Relaxed structures: WTiSiGe3

Films of WTiSiGe3 with (100) faces were cut to different thicknesses. Each has the bulk's composition, and bare surfaces. Indices refer to the conventional cell of the ordered crystal (C2). The in-plane lattice was held at the bulk's, and all atoms relaxed.

The (100) surface of WTiSiGe3 (C2), 4.2 Å film, relaxed in r2SCAN:
12
Lattice="8.6842 0 0 0 4.9385 0 0 0 15.1077" pbc="T T F"
Ge 2.554 3.284 5.993
Ge 4.062 0.669 6.07
Ge 0.426 1.392 6.464
Si 6.043 3.799 6.683
Ti 8.579 3.857 7.013
W 6.56 1.349 7.097
W 2.218 0.078 8.011
Ti 4.237 2.51 8.094
Si 1.701 2.567 8.424
Ge 4.768 0.035 8.644
Ge 8.404 0.759 9.038
Ge 6.896 3.082 9.114

The (100) surface of WTiSiGe3 (C2), 4.2 Å film, relaxed in PBEsol:
12
Lattice="8.5023 0 0 0 4.9515 0 0 0 15.1077" pbc="T T F"
Ge 2.55 3.294 6.027
Ge 3.947 0.769 6.084
Ge 0.436 1.398 6.444
Si 5.881 3.803 6.67
Ti 8.405 3.865 6.951
W 6.414 1.347 7.086
W 2.163 0.084 8.022
Ti 4.154 2.518 8.156
Si 1.629 2.579 8.438
Ge 4.687 0.033 8.664
Ge 8.198 0.662 9.023
Ge 6.802 3.089 9.08

The (100) surface of WTiSiGe3 (C2), 6.3 Å film, relaxed in r2SCAN:
18
Lattice="8.6842 0 0 0 4.9385 0 0 0 17.2154" pbc="T T F"
Ge 0.481 1.321 6.215
Ge 3.814 1.225 6.289
Ge 2.643 3.714 6.329
Si 5.992 3.76 6.391
Ti 8.623 3.797 6.498
W 6.486 1.317 6.662
W 2.357 0.129 8.608
Ge 5.108 0.129 8.608
Ge 8.101 0.129 8.608
Si 1.466 2.598 8.608
Ti 4.237 2.598 8.608
Ge 7.322 2.598 8.608
W 6.486 3.878 10.554
Ti 8.623 1.398 10.717
Si 5.992 1.436 10.824
Ge 2.643 1.482 10.887
Ge 3.814 3.97 10.926
Ge 0.481 3.875 11.001

The (100) surface of WTiSiGe3 (C2), 6.3 Å film, relaxed in PBEsol:
18
Lattice="8.5023 0 0 0 4.9515 0 0 0 17.2154" pbc="T T F"
Ge 3.731 1.249 6.281
Ge 2.627 3.772 6.29
Ge 0.626 1.314 6.354
Si 5.774 3.741 6.414
Ti 8.422 3.798 6.52
W 6.381 1.296 6.668
W 2.183 0.129 8.608
Ge 4.938 0.129 8.608
Ge 7.872 0.129 8.608
Si 1.441 2.605 8.608
Ti 4.194 2.605 8.608
Ge 7.146 2.605 8.608
W 6.381 3.913 10.547
Ti 8.422 1.412 10.696
Si 5.774 1.468 10.801
Ge 2.627 1.437 10.925
Ge 0.626 3.895 10.861
Ge 3.731 3.96 10.935

The (100) surface of WTiSiGe3 (C2), 8.4 Å film, relaxed in r2SCAN:
24
Lattice="8.6842 0 0 0 4.9385 0 0 0 19.3232" pbc="T T F"
Ge 3.865 1.139 6.016
Ge 2.698 3.68 6.049
Ge 0.505 1.498 6.339
Si 5.984 3.92 6.399
Ti 8.594 3.97 6.678
W 6.548 1.486 6.794
W 2.175 0.248 8.239
Ti 4.277 2.662 8.235
Ge 4.977 0.198 8.433
Si 1.524 2.725 8.355
Ge 8.107 0.451 8.728
Ge 7.194 2.913 8.77
Ge 2.852 1.112 10.554
Ge 3.765 3.574 10.596
Ge 0.635 3.828 10.89
Si 5.867 1.3 10.968
Ti 8.619 1.363 11.089
W 6.517 3.778 11.085
W 2.206 2.539 12.529
Ti 4.252 0.056 12.645
Si 1.641 0.106 12.924
Ge 4.847 2.527 12.985
Ge 7.04 0.346 13.275
Ge 8.207 2.887 13.307

The (100) surface of WTiSiGe3 (C2), 8.4 Å film, relaxed in PBEsol:
24
Lattice="8.5023 0 0 0 4.9515 0 0 0 19.3232" pbc="T T F"
Ge 3.753 1.127 6.132
Ge 2.66 3.666 6.175
Ge 0.548 1.394 6.355
Si 5.812 3.838 6.427
Ti 8.423 3.877 6.662
W 6.405 1.387 6.771
W 2.112 0.157 8.408
Si 1.411 2.638 8.45
Ti 4.227 2.608 8.359
Ge 4.943 0.133 8.528
Ge 7.855 0.317 8.716
Ge 7.116 2.79 8.734
Ge 2.865 1.246 10.59
Ge 3.603 3.719 10.608
Ge 0.691 3.904 10.795
Si 5.662 1.398 10.874
W 6.364 3.879 10.915
Ti 8.479 1.428 10.964
W 2.154 2.649 12.552
Ti 4.172 0.159 12.661
Si 1.561 0.198 12.897
Ge 4.8 2.643 12.968
Ge 6.911 0.37 13.148
Ge 8.004 2.909 13.191

The (100) surface of WTiSiGe3 (C2), 10.5 Å film, relaxed in r2SCAN:
30
Lattice="8.6842 0 0 0 4.9385 0 0 0 21.4309" pbc="T T F"
Ge 2.461 4.31 6.014
Ge 3.832 1.479 6.12
Ge 0.468 1.399 6.182
Si 5.979 3.863 6.377
Ti 8.602 3.874 6.539
W 6.491 1.416 6.7
Si 1.563 2.621 8.296
Ge 5.003 0.132 8.451
W 2.181 0.152 8.628
Ge 8 0.232 8.63
Ti 4.413 2.607 8.559
Ge 7.355 2.698 8.669
Ti 0.16 1.428 10.715
Ge 3.003 1.428 10.715
Si 5.63 1.428 10.715
Ge 0.867 3.897 10.715
Ge 3.637 3.897 10.715
W 6.44 3.897 10.715
Ge 7.355 0.157 12.762
Ge 8 2.624 12.801
W 2.181 2.703 12.803
Ti 4.413 0.248 12.872
Ge 5.003 2.723 12.98
Si 1.563 0.234 13.135
W 6.491 1.439 14.731
Ti 8.602 3.919 14.892
Si 5.979 3.931 15.054
Ge 0.468 1.456 15.248
Ge 3.832 1.376 15.311
Ge 2.461 3.483 15.417

The (100) surface of WTiSiGe3 (C2), 10.5 Å film, relaxed in PBEsol:
30
Lattice="8.5023 0 0 0 4.9515 0 0 0 21.4309" pbc="T T F"
Ge 3.72 1.364 6.159
Ge 2.588 3.969 6.17
Ge 0.575 1.336 6.279
Si 5.79 3.811 6.389
Ti 8.416 3.836 6.564
W 6.38 1.369 6.702
Si 1.448 2.614 8.396
Ge 4.906 0.134 8.475
Ti 4.257 2.614 8.543
W 2.128 0.151 8.614
Ge 7.814 0.212 8.632
Ge 7.182 2.686 8.66
Ti 0.091 1.431 10.715
Ge 2.91 1.431 10.715
Si 5.545 1.431 10.715
Ge 0.806 3.907 10.715
Ge 3.574 3.907 10.715
W 6.325 3.907 10.715
Ge 7.182 0.177 12.771
W 2.128 2.712 12.817
Ge 7.814 2.651 12.799
Ti 4.257 0.249 12.888
Si 1.448 0.248 13.034
Ge 4.906 2.729 12.956
W 6.38 1.493 14.729
Ti 8.416 3.978 14.867
Si 5.79 4.003 15.041
Ge 0.575 1.526 15.152
Ge 3.72 1.499 15.272
Ge 2.588 3.845 15.26
